Relaxed structures: ReO3

In ReO3, a fraction x of the Re atoms was replaced by W. Every composition used one cell of 12 atoms with 3 of these sites, and the atoms and the lattice relaxed.

ReO3 (R-3m), relaxed in LDA (VASP) (doubtful):
{"group": "R-3m", "cell": {"a": 5.305, "c": 6.492}, "sites": [["O", "9d", 0, 0.5, 0.5], ["Re", "3a", 0, 0, 0]]}

ReO3 (R-3m), relaxed in r2SCAN (VASP):
{"group": "R-3m", "cell": {"a": 5.324, "c": 6.516}, "sites": [["O", "9d", 0, 0.5, 0.5], ["Re", "3a", 0, 0, 0]]}

ReO3 (R-3m), relaxed in PBEsol (CP2K):
{"group": "R-3m", "cell": {"a": 5.287, "c": 6.471}, "sites": [["O", "9d", 0, 0.5, 0.5], ["Re", "3a", 0, 0, 0]]}

Re2WO9 (P-3m1), relaxed in r2SCAN (VASP):
{"group": "P-3m1", "cell": {"a": 5.336, "c": 6.544}, "sites": [["O", "3f", 0, 0.5, 0.5], ["O", "6i", 0.1676, 0.3351, 0.8314], ["Re", "2d", "1/3", "2/3", 0.666], ["W", "1a", 0, 0, 0]]}

Re2WO9 (P-3m1), relaxed in PBEsol (CP2K):
{"group": "P-3m1", "cell": {"a": 5.306, "c": 6.507}, "sites": [["O", "3f", 0, 0.5, 0.5], ["O", "6i", 0.1679, 0.3358, 0.831], ["Re", "2d", "1/3", "2/3", 0.6657], ["W", "1a", 0, 0, 0]]}

ReW2O9 (P-3m1), relaxed in LDA (VASP):
{"group": "P-3m1", "cell": {"a": 5.343, "c": 6.539}, "sites": [["O", "3f", 0, 0.5, 0.5], ["O", "6i", 0.1655, 0.3309, 0.8355], ["Re", "1a", 0, 0, 0], ["W", "2d", "1/3", "2/3", 0.6661]]}

ReW2O9 (P-3m1), relaxed in PBEsol (CP2K):
{"group": "P-3m1", "cell": {"a": 5.334, "c": 6.528}, "sites": [["O", "3f", 0, 0.5, 0.5], ["O", "6i", 0.165, 0.3301, 0.8357], ["Re", "1a", 0, 0, 0], ["W", "2d", "1/3", "2/3", 0.6661]]}
